Relaxed structures: PtNiCu2

Films of PtNiCu2 with (010) faces were cut to different thicknesses. Each has the bulk's composition, and bare surfaces. Indices refer to the conventional cell of the ordered crystal (Cm). The in-plane lattice was held at the bulk's, and all atoms relaxed.

The (010) surface of PtNiCu2 (Cm), 4.0 Å film, spin-polarized, relaxed in PBEsol:
12
Lattice="4.422 -0.0001 0 -1.6618 8.3093 0 0 0 15.6477" pbc="T T F"
Pt 0.469 8.285 6.527
Cu -0.818 4.154 6.594
Cu 2.136 6.271 6.583
Ni 0.697 2.06 6.683
Cu 4.351 0 7.824
Cu 2.928 2.084 7.824
Pt 1.387 4.179 7.824
Ni -0.113 6.206 7.824
Ni 0.697 2.06 8.965
Cu -0.818 4.154 9.054
Cu 2.136 6.271 9.065
Pt 0.469 8.285 9.12

The (010) surface of PtNiCu2 (Cm), 5.3 Å film, spin-polarized, relaxed in PBEsol:
16
Lattice="4.422 -0.0001 0 -1.6618 8.3093 0 0 0 16.9715" pbc="T T F"
Cu 3.569 4.17 6.57
Cu 2.138 6.283 6.629
Pt 0.496 8.294 6.569
Ni 0.699 2.024 6.703
Pt 1.345 4.154 7.706
Cu 2.943 2.086 7.789
Ni -0.111 6.228 7.835
Cu 2.723 8.306 7.849
Ni 0.72 2.073 9.136
Cu 3.553 4.152 9.122
Cu 2.112 6.24 9.182
Pt 2.176 0 9.265
Cu 2.969 2.129 10.343
Ni -0.132 6.179 10.269
Cu 4.4 0.016 10.401
Pt 1.326 4.139 10.403

The (010) surface of PtNiCu2 (Cm), 6.6 Å film, spin-polarized, relaxed in PBEsol:
20
Lattice="4.422 -0.0001 0 -1.6618 8.3093 0 0 0 18.2953" pbc="T T F"
Cu -0.829 4.156 6.59
Cu 2.128 6.277 6.609
Pt 0.48 8.298 6.567
Ni 0.699 2.044 6.739
Pt 1.377 4.166 7.738
Cu 4.361 0.002 7.822
Cu 2.945 2.099 7.829
Ni -0.128 6.198 7.805
Ni 0.708 2.1 9.148
Cu -0.825 4.165 9.148
Cu 2.132 6.23 9.148
Pt 0.478 8.27 9.148
Cu 4.361 0.002 10.473
Cu 2.945 2.099 10.466
Ni -0.128 6.198 10.49
Pt 1.377 4.166 10.557
Ni 0.699 2.044 11.557
Cu -0.829 4.156 11.706
Cu 2.128 6.277 11.686
Pt 0.48 8.298 11.729

The (010) surface of PtNiCu2 (Cm), 7.9 Å film, spin-polarized, relaxed in PBEsol:
24
Lattice="4.422 -0.0001 0 -1.6618 8.3093 0 0 0 19.6192" pbc="T T F"
Cu 3.577 4.163 6.593
Cu 2.132 6.274 6.631
Pt 0.489 8.296 6.556
Ni 0.703 2.041 6.725
Pt 1.357 4.164 7.749
Cu 2.943 2.095 7.82
Ni -0.119 6.21 7.84
Cu 2.716 8.306 7.831
Ni 0.696 2.072 9.132
Cu 3.57 4.168 9.136
Cu 2.131 6.244 9.179
Pt 0.508 8.286 9.165
Cu 2.962 2.089 10.44
Cu 4.401 0.013 10.483
Pt 1.339 4.132 10.454
Ni -0.135 6.227 10.487
Ni 0.712 2.055 11.78
Cu 3.547 4.152 11.788
Cu 2.112 6.249 11.799
Pt 2.188 0.01 11.87
Ni -0.128 6.196 12.895
Cu 4.408 0.009 13.026
Cu 2.963 2.119 12.989
Pt 1.319 4.141 13.063
